Monoclinic Rh2BiAsS2 from first principles

Rh2BiAsS2 was derived from IrBiS (P213) by replacing 50% of the Bi by As in an ordered pattern, then replacing Ir by Rh.

Our DFT code relaxed the cell in HSE06, with our DFT code's soft PAW datasets, plane waves to 420 eV, Gaussian smearing of 0.02 eV. A copy was also relaxed with r2SCAN (our DFT code) and the machine-learned potential PET-OMat-S.

Computing times, on virtual CPUs of a shared AMD EPYC server
Method | k-points | One run
HSE06 (our DFT code) | 4×4×4 | 3 min on 2 CPUs
HSE06 (VASP) | 3×3×3 | not given
r2SCAN (our DFT code) | 4×4×4 | 70 s on 1 CPU
mBJ (VASP) | 4×4×4 | not given
TASK (VASP) | 4×4×4 | not given
DD-RSH-CAM (our DFT code) | 2×2×2 | 59 s on 1 CPU
PET-OMat-S | n/a | under 1 s on 1 CPU
PBEsol+DMFT (w2dynamics) | 6×6×6 | not given
One run is the wall time to compute the 12-atom cell from scratch, at fixed geometry with those k-points, plus any analysis of its bands, orbitals and charges, which differs between methods. One run of DD-RSH-CAM (our DFT code) leaves out the run for its permittivity. Semilocal runs correct the energies, forces and stresses of HSE06 (VASP) for a coarse k-mesh, and a single run's time leaves them out. DMFT's k-points and times are for primitive cells, which can have fewer atoms, and one run covers its bands and all the iterations of its loop.

Spin-orbit coupling is left out of the properties listed below, though the crystal holds Bi. The formation energy's elemental references include the S8 molecule.

{"space_group": "P21 (No. 4)", "abc_angstrom": [5.961, 5.965, 5.991], "angles": [90, 91.7, 90], "sites": [["S", "2a", 0.3805, 0.1207, 0.6234], ["S", "2a", 0.1122, 0.8882, 0.1486], ["Rh", "2a", 0.0203, 0.0091, 0.7454], ["Rh", "2a", 0.5, 0.4868, 0.7242], ["Bi", "2a", 0.3723, 0.377, 0.1242], ["As", "2a", 0.1148, 0.6181, 0.6306]]}

At 0 K, PBEsol in our DFT code finds no imaginary vibration at the zone centre.

Band gap (eV): HSE06 gives 1.11, r2SCAN gives 0.64
Formation energy (eV/atom): HSE06 gives −0.671, r2SCAN gives −0.575, PET-OMat-S gives −0.441
Volume per atom (Å³): HSE06 gives 17.74, r2SCAN gives 18.10, PET-OMat-S gives 18.39
Bulk modulus (GPa): PET-OMat-S gives 117
Harmonic-mean electron mass (m_e): HSE06 gives 0.715, r2SCAN gives 0.741
Harmonic-mean hole mass (m_e): HSE06 gives 0.35, r2SCAN gives 0.40

In HSE06 the gap is indirect. Dynamical mean-field theory (PBEsol+DMFT in w2dynamics; U = 4.5 eV and J = 0.67 eV on Rh d; a static U of 2 eV on As p and 3 eV on S p) describes the paramagnet at 600 K. Such results depend on U and J, and a gap is typically 0.6 eV off. The paramagnet is an insulator, whose states are 32% Rh d just below the gap and 50% just above. It has a gap of about 0.7 eV and no large unscreened d moment.